Relaxed structures: KZnAs

In KZnAs, every As atom was replaced by P or Sb. Each began in the structure of KZnAs, and the atoms and the lattice relaxed within its symmetry.

KZnAs (P-6m2), relaxed in PBEsol (VASP):
{"group": "P-6m2", "cell": {"a": 4.187, "c": 5.141}, "sites": [["As", "1f", "2/3", "1/3", 0.5], ["K", "1a", 0, 0, 0], ["Zn", "1d", "1/3", "2/3", 0.5]]}

KZnAs (P-6m2), relaxed in AM05 (Quantum ESPRESSO):
{"group": "P-6m2", "cell": {"a": 4.191, "c": 5.18}, "sites": [["As", "1f", "2/3", "1/3", 0.5], ["K", "1a", 0, 0, 0], ["Zn", "1d", "1/3", "2/3", 0.5]]}

KZnAs (P-6m2), relaxed in SCAN (GPAW):
{"group": "P-6m2", "cell": {"a": 4.183, "c": 5.156}, "sites": [["As", "1f", "2/3", "1/3", 0.5], ["K", "1a", 0, 0, 0], ["Zn", "1d", "1/3", "2/3", 0.5]]}

KZnP (P-6m2), relaxed in PBEsol (VASP):
{"group": "P-6m2", "cell": {"a": 4.034, "c": 5.073}, "sites": [["K", "1a", 0, 0, 0], ["P", "1f", "2/3", "1/3", 0.5], ["Zn", "1d", "1/3", "2/3", 0.5]]}

KZnP (P-6m2), relaxed in AM05 (Quantum ESPRESSO):
{"group": "P-6m2", "cell": {"a": 4.032, "c": 5.1}, "sites": [["K", "1a", 0, 0, 0], ["P", "1f", "2/3", "1/3", 0.5], ["Zn", "1d", "1/3", "2/3", 0.5]]}

KZnP (P-6m2), relaxed in SCAN (GPAW):
{"group": "P-6m2", "cell": {"a": 4.039, "c": 5.089}, "sites": [["K", "1a", 0, 0, 0], ["P", "1f", "2/3", "1/3", 0.5], ["Zn", "1d", "1/3", "2/3", 0.5]]}

KZnSb (P-6m2), relaxed in AM05 (Quantum ESPRESSO):
{"group": "P-6m2", "cell": {"a": 4.484, "c": 5.339}, "sites": [["K", "1a", 0, 0, 0], ["Sb", "1f", "2/3", "1/3", 0.5], ["Zn", "1d", "1/3", "2/3", 0.5]]}

KZnSb (P-6m2), relaxed in SCAN (GPAW):
{"group": "P-6m2", "cell": {"a": 4.47, "c": 5.327}, "sites": [["K", "1a", 0, 0, 0], ["Sb", "1f", "2/3", "1/3", 0.5], ["Zn", "1d", "1/3", "2/3", 0.5]]}

KZnP (P-6m2), held on the lattice of KZnAs, relaxed in PBEsol (VASP):
{"group": "P-6m2", "cell": {"a": 4.187, "c": 5.141}, "sites": [["K", "1a", 0, 0, 0], ["P", "1f", "2/3", "1/3", 0.5], ["Zn", "1d", "1/3", "2/3", 0.5]]}

KZnP (P-6m2), held on the lattice of KZnAs, relaxed in AM05 (Quantum ESPRESSO):
{"group": "P-6m2", "cell": {"a": 4.191, "c": 5.18}, "sites": [["K", "1a", 0, 0, 0], ["P", "1f", "2/3", "1/3", 0.5], ["Zn", "1d", "1/3", "2/3", 0.5]]}

KZnP (P-6m2), held on the lattice of KZnAs, relaxed in SCAN (GPAW):
{"group": "P-6m2", "cell": {"a": 4.183, "c": 5.156}, "sites": [["K", "1a", 0, 0, 0], ["P", "1f", "2/3", "1/3", 0.5], ["Zn", "1d", "1/3", "2/3", 0.5]]}
